Relaxed structures: CaMgCu

In CaMgCu, every Mg atom was replaced by Zn, Ag or Cd. Each began in the structure of CaMgCu, and the atoms and the lattice relaxed within its symmetry.

CaMgCu (P4/nmm), relaxed in PBEsol:
{"group": "P4/nmm", "origin": 2, "cell": {"a": 4.194, "c": 7.659}, "sites": [["Ca", "2c", 0.25, 0.25, 0.6465], ["Cu", "2c", 0.25, 0.25, 0.2302], ["Mg", "2a", 0.25, 0.75, 0]]}

CaZnCu (P4/nmm), relaxed in PBEsol:
{"group": "P4/nmm", "origin": 2, "cell": {"a": 4.15, "c": 6.889}, "sites": [["Ca", "2c", 0.25, 0.25, 0.6654], ["Cu", "2c", 0.25, 0.25, 0.2017], ["Zn", "2a", 0.25, 0.75, 0]]}

CaAgCu (P4/nmm), relaxed in PBEsol:
{"group": "P4/nmm", "origin": 2, "cell": {"a": 4.113, "c": 7.299}, "sites": [["Ag", "2a", 0.25, 0.75, 0], ["Ca", "2c", 0.25, 0.25, 0.6636], ["Cu", "2c", 0.25, 0.25, 0.2307]]}

CaCdCu (P4/nmm), relaxed in PBEsol:
{"group": "P4/nmm", "origin": 2, "cell": {"a": 4.274, "c": 7.265}, "sites": [["Ca", "2c", 0.25, 0.25, 0.6544], ["Cd", "2a", 0.25, 0.75, 0], ["Cu", "2c", 0.25, 0.25, 0.2297]]}

CaAgCu (P4/nmm), held on the lattice of CaMgCu, relaxed in r2SCAN:
{"group": "P4/nmm", "origin": 2, "cell": {"a": 4.24, "c": 7.696}, "sites": [["Ag", "2a", 0.25, 0.75, 0], ["Ca", "2c", 0.25, 0.25, 0.6716], ["Cu", "2c", 0.25, 0.25, 0.2177]]}

CaAgCu (P4/nmm), held on the lattice of CaMgCu, relaxed in PBEsol:
{"group": "P4/nmm", "origin": 2, "cell": {"a": 4.194, "c": 7.659}, "sites": [["Ag", "2a", 0.25, 0.75, 0], ["Ca", "2c", 0.25, 0.25, 0.6721], ["Cu", "2c", 0.25, 0.25, 0.2188]]}
